NiAsTe (Immm)

The starting structure is that of TiAsTe (Immm), with Ti replaced by Ni.

How was it computed?
PBEsol: plane-wave DFT (VASP), gave the structure
PET-OMat-S: machine-learned potential, relaxed for itself

Computing times, on virtual CPUs of a shared server
Method | k-points | One run
PBEsol (VASP) | 11×11×11 | 4.2 min on 2 CPUs
LAK (VASP) | 11×11×11 | 11 min on 8 CPUs
PET-OMat-S | n/a | under 1 s on 1 CPU
One run is the wall time to compute the 6-atom cell from scratch, at fixed geometry with those k-points, plus any analysis of its bands, orbitals and charges, which differs between methods.

A machine-learned potential finds that this structure, once disturbed, distorts and gains at least 80 meV per atom. The density of states is a broadened average over interpolated bands, and can be 20% or more from the value at the Fermi level itself. The properties listed below are for a state with no moment on Ni.

Where are the atoms?
The crystal is orthorhombic, Immm (No. 71), with a = 3.615 Å, b = 5.644 Å, c = 10.643 Å. Its sites are Ni 4i (0, 0, 0.1203); As 4h (1/2, 0.225, 0); Te 4j (0, 1/2, 0.2046).

What does the calculation predict?
Method | Formation energy (eV/atom) | Volume per atom (Å³) | Density of states at E_F (states/eV per atom)
PBEsol | −0.041 | 18.10 | 0.59
PET-OMat-S | 0.015 | 19.26 | n/a

It has no band gap in PBEsol, and the states at the Fermi level are mainly Ni d and Te p.

What is known of its stability?
At 0 K, PET-OMat-S finds it unstable, with imaginary vibration at the zone centre (down to 99i cm⁻¹).